Relaxed structures: Sr2Pt4NiSi3

One point defect at a time was put into Sr2Pt4NiSi3: Si vacancy (4-fold site); Pt-on-Si antisite (4-fold site); Si vacancy (5-fold site). The perfect cell has 30 atoms. Its lattice was held, and the atoms relaxed.

Sr2Pt4NiSi3 (P-4m2), relaxed in PBEsol:
{"group": "P-4m2", "cell": {"a": 4.256, "c": 9.837}, "sites": [["Ni", "1a", 0, 0, 0], ["Pt", "1c", 0.5, 0.5, 0.5], ["Pt", "1d", 0, 0, 0.5], ["Pt", "2g", 0, 0.5, 0.1298], ["Si", "1b", 0.5, 0.5, 0], ["Si", "2g", 0, 0.5, 0.3724], ["Sr", "2g", 0, 0.5, 0.7586]]}

Sr2Pt4NiSi3 (P-4m2), relaxed in r2SCAN+rVV10:
{"group": "P-4m2", "cell": {"a": 4.275, "c": 9.831}, "sites": [["Ni", "1a", 0, 0, 0], ["Pt", "1c", 0.5, 0.5, 0.5], ["Pt", "1d", 0, 0, 0.5], ["Pt", "2g", 0, 0.5, 0.1295], ["Si", "1b", 0.5, 0.5, 0], ["Si", "2g", 0, 0.5, 0.373], ["Sr", "2g", 0, 0.5, 0.7581]]}

A neutral Si vacancy (4-fold site) in Sr2Pt4NiSi3 (P-4m2), 30-atom cell, relaxed in r2SCAN:
{"group": "C222", "cell": {"a": 6.07, "b": 18.211, "c": 9.853}, "sites": [["Ni", "2a", 0, 0, 0], ["Ni", "4g", 0, 0.334, 0], ["Pt", "2c", 0, 0.5, 0.5], ["Pt", "2d", 0, 0, 0.5], ["Pt", "4h", 0, 0.1673, 0.5], ["Pt", "4h", 0, 0.3352, 0.5], ["Pt", "4k", 0.25, 0.25, 0.1317], ["Pt", "8l", 0.229, 0.0898, 0.864], ["Si", "4g", 0, 0.1705, 0], ["Si", "4k", 0.25, 0.25, 0.3751], ["Si", "8l", 0.2451, 0.0832, 0.6236], ["Sr", "4k", 0.25, 0.25, 0.7542], ["Sr", "8l", 0.2363, 0.4201, 0.2304]]}

A neutral Si vacancy (4-fold site) in Sr2Pt4NiSi3 (P-4m2), 30-atom cell, relaxed in PBEsol:
{"group": "C222", "cell": {"a": 6.019, "b": 18.056, "c": 9.837}, "sites": [["Ni", "2a", 0, 0, 0], ["Ni", "4g", 0, 0.3339, 0], ["Pt", "2c", 0, 0.5, 0.5], ["Pt", "2d", 0, 0, 0.5], ["Pt", "4h", 0, 0.1668, 0.5], ["Pt", "4h", 0, 0.3349, 0.5], ["Pt", "4k", 0.25, 0.25, 0.1318], ["Pt", "8l", 0.2321, 0.0889, 0.8656], ["Si", "4g", 0, 0.1703, 0], ["Si", "4k", 0.25, 0.25, 0.374], ["Si", "8l", 0.246, 0.0832, 0.6258], ["Sr", "4k", 0.25, 0.25, 0.7548], ["Sr", "8l", 0.238, 0.4199, 0.2309]]}

A neutral Pt-on-Si antisite (4-fold site) in Sr2Pt4NiSi3 (P-4m2), 30-atom cell, relaxed in r2SCAN:
{"group": "C222", "cell": {"a": 6.07, "b": 18.211, "c": 9.853}, "sites": [["Ni", "2a", 0, 0, 0], ["Ni", "4g", 0, 0.3462, 0], ["Pt", "2b", 0, 0.5, 0], ["Pt", "2c", 0, 0.5, 0.5], ["Pt", "2d", 0, 0, 0.5], ["Pt", "4h", 0, 0.1769, 0.5], ["Pt", "4h", 0, 0.3373, 0.5], ["Pt", "4k", 0.25, 0.25, 0.1202], ["Pt", "8l", 0.2242, 0.0873, 0.8558], ["Si", "4g", 0, 0.1662, 0], ["Si", "4k", 0.25, 0.25, 0.3656], ["Si", "8l", 0.2344, 0.0867, 0.6179], ["Sr", "4k", 0.25, 0.25, 0.7621], ["Sr", "8l", 0.2377, 0.4182, 0.2408]]}

A neutral Pt-on-Si antisite (4-fold site) in Sr2Pt4NiSi3 (P-4m2), 30-atom cell, relaxed in PBEsol:
{"group": "C222", "cell": {"a": 6.019, "b": 18.056, "c": 9.837}, "sites": [["Ni", "2a", 0, 0, 0], ["Ni", "4g", 0, 0.3461, 0], ["Pt", "2b", 0, 0.5, 0], ["Pt", "2c", 0, 0.5, 0.5], ["Pt", "2d", 0, 0, 0.5], ["Pt", "4h", 0, 0.1766, 0.5], ["Pt", "4h", 0, 0.3364, 0.5], ["Pt", "4k", 0.25, 0.25, 0.1192], ["Pt", "8l", 0.2256, 0.0868, 0.8559], ["Si", "4g", 0, 0.1655, 0], ["Si", "4k", 0.25, 0.25, 0.3636], ["Si", "8l", 0.2352, 0.0867, 0.6189], ["Sr", "4k", 0.25, 0.25, 0.7628], ["Sr", "8l", 0.2381, 0.418, 0.2411]]}

A neutral Si vacancy (5-fold site) in Sr2Pt4NiSi3 (P-4m2), 30-atom cell, relaxed in r2SCAN:
29
Lattice="4.2923 4.2923 0 -8.5845 4.2923 0 0 0 9.8534" pbc="T T T"
Si -2.35 2.144 0.047
Ni 0.03 4.568 0.022
Si -6.235 6.44 0.047
Ni -4.323 8.309 0.022
Pt -6.415 4.274 1.287
Pt -2.169 4.311 1.287
Pt 2.146 4.292 1.331
Sr 0 2.146 2.358
Sr -4.253 6.421 2.444
Sr -0.039 6.456 2.444
Si -6.456 4.325 3.693
Si -2.129 4.26 3.693
Si 2.146 4.292 3.697
Pt -2.139 2.122 4.859
Pt 2.139 2.17 4.859
Pt -4.292 4.292 4.908
Pt 0.006 4.324 4.871
Pt -2.146 6.438 4.928
Pt -4.298 8.553 4.871
Si -4.26 2.152 6.071
Si -4.325 6.433 6.071
Sr -1.966 4.152 7.426
Sr -6.618 4.433 7.426
Sr 2.146 4.292 7.476
Pt -4.355 2.239 8.406
Pt -4.23 6.346 8.406
Pt 0 2.146 9.184
Ni -4.292 4.292 9.804
Si -2.146 6.438 9.82

A neutral Si vacancy (5-fold site) in Sr2Pt4NiSi3 (P-4m2), 30-atom cell, relaxed in PBEsol:
29
Lattice="4.2559 4.2559 0 -8.5119 4.2559 0 0 0 9.837" pbc="T T T"
Si -2.353 2.136 0.048
Ni 0.013 4.551 0.022
Si -6.159 6.376 0.048
Ni -4.269 8.217 0.022
Pt -6.359 4.235 1.296
Pt -2.153 4.277 1.296
Pt 2.128 4.256 1.311
Sr 0 2.128 2.331
Sr -4.221 6.372 2.453
Sr -0.035 6.395 2.453
Si -2.111 4.221 3.684
Si -6.4 4.29 3.684
Si 2.128 4.256 3.663
Pt -0.012 0.016 4.879
Pt -2.069 2.095 4.864
Pt 2.069 2.161 4.864
Pt 0.012 4.239 4.879
Pt -4.256 4.256 4.901
Pt -2.128 6.384 4.916
Si -4.202 2.114 6.045
Si -4.31 6.398 6.045
Sr -1.942 4.114 7.417
Sr -6.569 4.398 7.417
Sr 2.128 4.256 7.488
Pt -4.327 2.236 8.369
Pt -4.184 6.276 8.369
Pt 0 2.128 9.175
Ni -4.256 4.256 9.796
Si -2.128 6.384 9.808

A neutral Si vacancy (5-fold site) in Sr2Pt4NiSi3 (P-4m2), 30-atom cell, relaxed in r2SCAN+rVV10:
29
Lattice="4.275 4.275 0 -8.5499 4.275 0 0 0 9.8309" pbc="T T T"
Si -2.345 2.139 0.044
Ni 0.022 4.55 0.02
Si -6.205 6.41 0.044
Ni -4.297 8.275 0.02
Pt -6.389 4.256 1.289
Pt -2.161 4.294 1.289
Pt 2.137 4.275 1.319
Sr 0 2.137 2.342
Sr -4.238 6.398 2.446
Sr -0.036 6.427 2.446
Si -2.12 4.24 3.685
Si -6.43 4.309 3.685
Si 2.137 4.275 3.677
Pt -2.105 2.108 4.857
Pt 2.105 2.167 4.857
Pt -4.275 4.275 4.896
Pt 0.009 4.285 4.869
Pt -2.137 6.412 4.917
Pt -4.284 8.54 4.869
Si -4.233 2.137 6.054
Si -4.317 6.413 6.054
Sr -1.957 4.135 7.407
Sr -6.593 4.415 7.407
Sr 2.137 4.275 7.464
Pt -4.341 2.234 8.383
Pt -4.209 6.316 8.383
Pt 0 2.137 9.151
Ni -4.275 4.275 9.786
Si -2.137 6.412 9.801
